Relaxed structures: Ga3PSb2

In Ga3PSb2, one P atom in 6 (site 1 of 2) was replaced by S or Se. All runs used one cell of 36 atoms, in which the atoms and the lattice relaxed.

S substituting for P (site 1 of 2) in Ga3PSb2 (P3m1), 1 in 6, relaxed in PBE (VASP):
{"group": "P31m", "cell": {"a": 7.353, "c": 20.785}, "sites": [["Ga", "1a", 0, 0, 0.1869], ["Ga", "1a", 0, 0, 0.4808], ["Ga", "1a", 0, 0, 0.8339], ["Ga", "2b", "1/3", "2/3", 0.1855], ["Ga", "2b", "1/3", "2/3", 0.4825], ["Ga", "2b", "1/3", "2/3", 0.833], ["Ga", "3c", 0, 0.3319, 0.6575], ["Ga", "3c", 0, 0.3328, 0.0092], ["Ga", "3c", 0, 0.3542, 0.3313], ["P", "2b", "1/3", "2/3", 0.3675], ["P", "3c", 0, 0.3352, 0.217], ["S", "1a", 0, 0, 0.365], ["Sb", "1a", 0, 0, 0.0562], ["Sb", "1a", 0, 0, 0.7046], ["Sb", "2b", "1/3", "2/3", 0.0554], ["Sb", "2b", "1/3", "2/3", 0.7034], ["Sb", "3c", 0, 0.3326, 0.5281], ["Sb", "3c", 0, 0.3339, 0.8796]]}

Se substituting for P (site 1 of 2) in Ga3PSb2 (P3m1), 1 in 6, relaxed in PBE (VASP):
{"group": "P31m", "cell": {"a": 7.367, "c": 20.843}, "sites": [["Ga", "1a", 0, 0, 0.1871], ["Ga", "1a", 0, 0, 0.4862], ["Ga", "1a", 0, 0, 0.8332], ["Ga", "2b", "1/3", "2/3", 0.184], ["Ga", "2b", "1/3", "2/3", 0.4822], ["Ga", "2b", "1/3", "2/3", 0.8338], ["Ga", "3c", 0, 0.3319, 0.0089], ["Ga", "3c", 0, 0.3338, 0.6584], ["Ga", "3c", 0, 0.3622, 0.3299], ["P", "2b", "1/3", "2/3", 0.3672], ["P", "3c", 0, 0.3378, 0.2161], ["Sb", "1a", 0, 0, 0.0564], ["Sb", "1a", 0, 0, 0.704], ["Sb", "2b", "1/3", "2/3", 0.0544], ["Sb", "2b", "1/3", "2/3", 0.7046], ["Sb", "3c", 0, 0.3328, 0.8796], ["Sb", "3c", 0, 0.3357, 0.5293], ["Se", "1a", 0, 0, 0.3647]]}
